Tetragonal Ca4Cd4SiGe3 from first principles

Ca4Cd4SiGe3 was built from CaMgGe (P4/nmm) by replacing Mg by Cd, then replacing 25% of the Ge by Si in an ordered pattern.

How was it computed?
r2SCAN: meta-GGA DFT, gave the structure
HSE06: hybrid DFT, relaxed for itself
PBEsol: plane-wave DFT, relaxed for itself

Computing times, on virtual CPUs of a shared Intel Xeon server
Method | k-points | One run
r2SCAN | 5×5×5 | 2.1 min on 1 CPU
PBEsol | 5×5×5 | 87 s on 1 CPU
r2SCAN+D3(BJ)-ATM | 5×5×5 | 1.7 min on 1 CPU
HSE06 | 5×5×5 | 94 s on 8 CPUs
One run is the wall time to compute the 12-atom cell from scratch, at fixed geometry with those k-points, plus any analysis of its bands, orbitals and charges, which differs between methods.

HSE06 tends to make a metal's bands too wide and its moments too large, so a GGA is often nearer to measurement. The density of states is a broadened average over interpolated bands, and can be 20% or more from the value at the Fermi level itself.

Where are the atoms?
The crystal is tetragonal (I4mm). Its primitive cell in POSCAR format:
Ca4Cd4SiGe3
1.0
-4.3939 4.3939 0
-4.3939 -4.3939 0
4.3939 0 7.3296
Cd Ca Si Ge
4 4 1 3
Direct
0.9997 0.9997 0.9987
0.4989 0.4989 0.9987
0.9997 0.4989 0.9987
0.4989 0.9997 0.9987
0.9184 0.9184 0.3368
0.4172 0.4172 0.3343
0.5822 0.0822 0.6644
0.0822 0.5822 0.6644
0.1303 0.1303 0.7607
0.6256 0.6256 0.7512
0.3734 0.8734 0.2468
0.8734 0.3734 0.2468

What is known of its stability?
At 0 K, r2SCAN finds no imaginary vibration at the zone centre.

What does the calculation predict?
Property | Method and value
Formation energy (eV/atom) | r2SCAN gives −0.480, HSE06 gives −0.432, PBEsol gives −0.453
Volume per atom (Å³) | r2SCAN gives 23.58, HSE06 gives 23.89, PBEsol gives 22.89
Bulk modulus (GPa) | PBEsol gives 55
Density of states within 0.4 eV of E_F (states/eV per atom) | r2SCAN gives 0.18, HSE06 gives 0.15, PBEsol gives 0.26

It has no band gap in r2SCAN. It has none in HSE06 either. With 7×7×7 k-points in place of 5×5×5, r2SCAN gives a density of states within 0.4 eV of E_F of 0.20 states/eV per atom.